Relaxed structures: YRuRh2C

In YRuRh2C, one Rh atom in 12 was replaced by Co, Ag or Ir. All runs used one cell of 30 atoms, in which the atoms and the lattice relaxed.

YRuRh2C (Cmmm), relaxed in r2SCAN:
{"group": "Cmmm", "cell": {"a": 5.881, "b": 5.889, "c": 4.113}, "sites": [["C", "2c", 0, 0.5, 0.5], ["Rh", "4f", 0.25, 0.25, 0.5], ["Ru", "2b", 0, 0.5, 0], ["Y", "2a", 0, 0, 0]]}

YRuRh2C (Cmmm), relaxed in PBEsol:
{"group": "Cmmm", "cell": {"a": 5.835, "b": 5.839, "c": 4.093}, "sites": [["C", "2c", 0, 0.5, 0.5], ["Rh", "4f", 0.25, 0.25, 0.5], ["Ru", "2b", 0, 0.5, 0], ["Y", "2a", 0, 0, 0]]}

Co substituting for Rh in YRuRh2C (Cmmm), 1 in 12, spin-polarized, relaxed in r2SCAN:
{"group": "C2/m", "cell": {"a": 11.734, "b": 8.227, "c": 9.294, "beta": 108.76}, "sites": [["C", "2a", 0, 0, 0], ["C", "2b", 0, 0.5, 0], ["C", "4i", 0.1587, 0, 0.6595], ["C", "4i", 0.1666, 0.5, 0.6652], ["Co", "2c", 0, 0, 0.5], ["Rh", "2d", 0, 0.5, 0.5], ["Rh", "4i", 0.0815, 0, 0.8308], ["Rh", "4i", 0.0842, 0.5, 0.8333], ["Rh", "4i", 0.167, 0, 0.1678], ["Rh", "4i", 0.1697, 0.5, 0.1678], ["Rh", "4i", 0.2467, 0, 0.4984], ["Ru", "4g", 0, 0.2504, 0], ["Ru", "8j", 0.1645, 0.2486, 0.6646], ["Y", "4e", 0.25, 0.25, 0], ["Y", "8j", 0.0843, 0.2521, 0.3325]]}

Co substituting for Rh in YRuRh2C (Cmmm), 1 in 12, spin-polarized, relaxed in PBEsol:
{"group": "C2/m", "cell": {"a": 11.621, "b": 8.183, "c": 9.214, "beta": 108.86}, "sites": [["C", "2a", 0, 0, 0], ["C", "2b", 0, 0.5, 0], ["C", "4i", 0.1568, 0, 0.6572], ["C", "4i", 0.1667, 0.5, 0.666], ["Co", "2c", 0, 0, 0.5], ["Rh", "2d", 0, 0.5, 0.5], ["Rh", "4i", 0.0825, 0.5, 0.8326], ["Rh", "4i", 0.0828, 0, 0.8323], ["Rh", "4i", 0.1675, 0, 0.1669], ["Rh", "4i", 0.169, 0.5, 0.1694], ["Rh", "4i", 0.2497, 0, 0.5005], ["Ru", "4g", 0, 0.2499, 0], ["Ru", "8j", 0.1646, 0.2488, 0.6648], ["Y", "4e", 0.25, 0.25, 0], ["Y", "8j", 0.0839, 0.2491, 0.3336]]}

Ag substituting for Rh in YRuRh2C (Cmmm), 1 in 12, relaxed in r2SCAN:
{"group": "C2/m", "cell": {"a": 11.846, "b": 8.206, "c": 9.339, "beta": 108.01}, "sites": [["Ag", "2c", 0, 0, 0.5], ["C", "2a", 0, 0, 0], ["C", "2b", 0, 0.5, 0], ["C", "4i", 0.167, 0.5, 0.6661], ["C", "4i", 0.1748, 0, 0.6739], ["Rh", "2d", 0, 0.5, 0.5], ["Rh", "4i", 0.0837, 0.5, 0.8312], ["Rh", "4i", 0.0851, 0, 0.8344], ["Rh", "4i", 0.1654, 0, 0.1684], ["Rh", "4i", 0.1661, 0.5, 0.16], ["Rh", "4i", 0.2497, 0.5, 0.4997], ["Ru", "4g", 0, 0.2499, 0], ["Ru", "8j", 0.1681, 0.2488, 0.6682], ["Y", "4e", 0.25, 0.25, 0], ["Y", "8j", 0.0848, 0.2546, 0.3302]]}

Ag substituting for Rh in YRuRh2C (Cmmm), 1 in 12, relaxed in PBEsol:
{"group": "C2/m", "cell": {"a": 11.745, "b": 8.17, "c": 9.259, "beta": 108.05}, "sites": [["Ag", "2c", 0, 0, 0.5], ["C", "2a", 0, 0, 0], ["C", "2b", 0, 0.5, 0], ["C", "4i", 0.167, 0.5, 0.6663], ["C", "4i", 0.1734, 0, 0.6732], ["Rh", "2d", 0, 0.5, 0.5], ["Rh", "4i", 0.0834, 0.5, 0.8316], ["Rh", "4i", 0.0856, 0, 0.8352], ["Rh", "4i", 0.1657, 0.5, 0.1619], ["Rh", "4i", 0.1659, 0, 0.168], ["Rh", "4i", 0.2482, 0.5, 0.4981], ["Ru", "4g", 0, 0.2497, 0], ["Ru", "8j", 0.1681, 0.249, 0.6679], ["Y", "4e", 0.25, 0.25, 0], ["Y", "8j", 0.0846, 0.2537, 0.3303]]}

Ir substituting for Rh in YRuRh2C (Cmmm), 1 in 12, relaxed in r2SCAN:
{"group": "C2/m", "cell": {"a": 11.762, "b": 8.232, "c": 9.316, "beta": 108.49}, "sites": [["C", "2a", 0, 0, 0], ["C", "2b", 0, 0.5, 0], ["C", "4i", 0.166, 0.5, 0.666], ["C", "4i", 0.168, 0, 0.6671], ["Ir", "2c", 0, 0, 0.5], ["Rh", "2d", 0, 0.5, 0.5], ["Rh", "4i", 0.078, 0, 0.8288], ["Rh", "4i", 0.0865, 0.5, 0.8356], ["Rh", "4i", 0.1657, 0, 0.1663], ["Rh", "4i", 0.1691, 0.5, 0.1637], ["Rh", "4i", 0.2422, 0, 0.4923], ["Ru", "4g", 0, 0.2516, 0], ["Ru", "8j", 0.1652, 0.2508, 0.6655], ["Y", "4e", 0.25, 0.25, 0], ["Y", "8j", 0.0841, 0.255, 0.3324]]}

Ir substituting for Rh in YRuRh2C (Cmmm), 1 in 12, relaxed in PBEsol:
{"group": "C2/m", "cell": {"a": 11.67, "b": 8.192, "c": 9.239, "beta": 108.48}, "sites": [["C", "2a", 0, 0, 0], ["C", "2b", 0, 0.5, 0], ["C", "4i", 0.1662, 0.5, 0.6662], ["C", "4i", 0.1679, 0, 0.6675], ["Ir", "2c", 0, 0, 0.5], ["Rh", "2d", 0, 0.5, 0.5], ["Rh", "4i", 0.0789, 0, 0.8296], ["Rh", "4i", 0.0857, 0.5, 0.8352], ["Rh", "4i", 0.1663, 0, 0.1664], ["Rh", "4i", 0.1682, 0.5, 0.1644], ["Rh", "4i", 0.2438, 0, 0.4938], ["Ru", "4g", 0, 0.2509, 0], ["Ru", "8j", 0.1653, 0.2506, 0.6656], ["Y", "4e", 0.25, 0.25, 0], ["Y", "8j", 0.0841, 0.2541, 0.3325]]}
